Triclinic Ba3Hf3Sb2P4 from first principles

This crystal was derived from BaHfP2 (R-3m) by replacing 33.3% of the P by Sb in an ordered pattern.

We optimised the atoms and lattice with plane-wave r2SCAN, keeping the symmetry. For comparison we relaxed it with the hybrid HSE06 and PBEsol.

Computing times, on virtual CPUs of a shared AMD EPYC server
Method | k-points | One run
r2SCAN | 5×5×4 | 1.7 min on 2 CPUs
PBEsol | 5×5×4 | 1.7 min on 1 CPU
r2SCAN+SOC | 5×5×4 | 4.4 min on 6 CPUs
HSE06 | 5×5×4 | 1.7 min on 8 CPUs
One run is the wall time to compute the 12-atom cell from scratch, at fixed geometry with those k-points, plus any analysis of its bands, orbitals and charges, which differs between methods.

The formation energy's elemental references include orthorhombic P. HSE06 tends to make a metal's bands too wide and its moments too large, so a GGA is often nearer to measurement. The density of states is a broadened average over interpolated bands, and can be 20% or more from the value at the Fermi level itself.

The crystal is triclinic (P-1). Its primitive cell in extended XYZ format, in Å:
12
Lattice="-6.1989 -3.5429 0.0228 6.1981 -3.5417 0.0088 2.0579 1.1477 7.3908" pbc="T T T"
P -2.038 -3.55 5.121
P 2.014 -3.518 5.113
P 2.028 -5.93 2.319
P 4.175 -2.419 2.305
Sb 0.021 -0.111 5.205
Sb -0.029 -2.283 2.204
Ba 2.141 -5.786 7.386
Ba 2.066 -3.542 0.013
Ba -2.151 -3.694 0.055
Hf 3.847 -4.733 3.718
Hf -0.005 -4.74 3.72
Hf 2.342 -1.204 3.7

Formation energy (eV/atom): r2SCAN gives −1.155, HSE06 gives −1.114, PBEsol gives −0.999
Volume per atom (Å³): r2SCAN gives 27.07, HSE06 gives 26.95, PBEsol gives 25.89
Bulk modulus (GPa): PBEsol gives 67
Density of states within 0.4 eV of E_F (states/eV per atom): r2SCAN gives 0.20, HSE06 gives 0.14, PBEsol gives 0.30

It has no band gap in r2SCAN, and the states at the Fermi level are mainly Hf d, Sb p and P p. It has none in HSE06 either.

At 0 K, r2SCAN finds no imaginary vibration at the zone centre. Its r2SCAN energy of mixing from BaHfP2 and BaHfSb2 in the R-3m structure is +37 meV/atom.